Crystal record: MgCd2GeO4 (Amm2)

MgCd2GeO4 was derived from MgCd2SnO4 (Amm2; itself made from SnO by substitution) by replacing Sn by Ge.

We optimised the atoms and lattice with plane-wave PBE in Quantum ESPRESSO, keeping the symmetry. We then ran SCAN (VASP) on the result.

Computing times, on virtual CPUs of a shared server
Method | k-points | One run
PBE (Quantum ESPRESSO) | 9×6×6 | 1.9 min on 8 CPUs
SCAN (VASP) | 9×6×6 | not given
One run is the wall time to compute the 8-atom cell from scratch, at fixed geometry with those k-points, plus any analysis of its bands, orbitals and charges, which differs between methods.

A machine-learned potential finds that this structure, once disturbed, distorts and gains at least 125 meV per atom.

The crystal is orthorhombic (Amm2). Its primitive cell in extended XYZ format, in Å:
8
Lattice="0 3.7107 0 3.3209 0 -4.6632 -3.3209 0 -4.6632" pbc="T T T"
O 1.711 1.855 -4.397
O 0 0 -1.712
O -1.711 1.855 -4.397
O 0 0 -4.856
Mg 0 1.855 -0.884
Cd 1.702 0 -3.161
Cd -1.702 0 -3.161
Ge 0 1.855 -5.41

Mg has 4 O at 1.98 to 2.03 Å; Cd has 4 O at 2.23 to 2.40 Å; Ge has 4 O at 1.94 to 1.99 Å.

Band gap (eV): PBE gives 0.28, SCAN gives 0.51
Formation energy (eV/atom): PBE gives −1.296
Volume per atom (Å³): PBE gives 14.37

The machine-learned potential MACE-MPA-0 has no result, as it relaxes the crystal to another structure.